Crystal record: Nb2MoSe4Te2 (P3m1)

The starting structure is a calculated one from the Alexandria database (agm004562665).

Method
The geometry is from r2SCAN+rVV10 (VASP, 450 eV cutoff) under symmetry constraints. Values from rev-vdW-DF2 (Quantum ESPRESSO) follow a separate relaxation.

Computing times, on virtual CPUs of a shared Intel Xeon server
Method | k-points | One run
r2SCAN+rVV10 (VASP) | 11×11×2 | not given
rev-vdW-DF2 (Quantum ESPRESSO) | 11×11×2 | 3.6 min on 8 CPUs
OFR2 (VASP) | 11×11×2 | not given
r2SCAN (VASP) | 11×11×2 | not given
One run is the wall time to compute the 9-atom cell from scratch, at fixed geometry with those k-points, plus any analysis of its bands, orbitals and charges, which differs between methods.

The density of states is a broadened average over interpolated bands, and can be 20% or more from the value at the Fermi level itself. The k-mesh alone can make changes of about 3% in the density of states, so its trend here is hardly resolved.

Structure
data_Nb2MoSe4Te2
_symmetry_space_group_name_H-M 'P3m1'
_symmetry_Int_Tables_number 156
_cell_length_a 3.488
_cell_length_b 3.488
_cell_length_c 20.633
_cell_angle_alpha 90
_cell_angle_beta 90
_cell_angle_gamma 120
loop_
_atom_site_label
_atom_site_fract_x
_atom_site_fract_y
_atom_site_fract_z
Se1 0 0 0.2345
Se2 0 0 0.3951
Se3 0.3333 0.6667 0.081
Se4 0.3333 0.6667 0.9205
Nb1 0 0 0.0008
Nb2 0.3333 0.6667 0.3147
Mo1 0 0 0.6431
Te1 0.3333 0.6667 0.5548
Te2 0.3333 0.6667 0.7313

Properties
Formation energy (eV/atom): r2SCAN+rVV10 gives −0.749, rev-vdW-DF2 gives −0.666
Volume per atom (Å³): r2SCAN+rVV10 gives 24.15, rev-vdW-DF2 gives 23.80
Density of states at E_F (states/eV per atom): r2SCAN+rVV10 gives 0.76, rev-vdW-DF2 gives 0.84

It has no band gap in r2SCAN+rVV10. The hybrid HSE06 in the program VASP has no result, as it failed a test of convergence.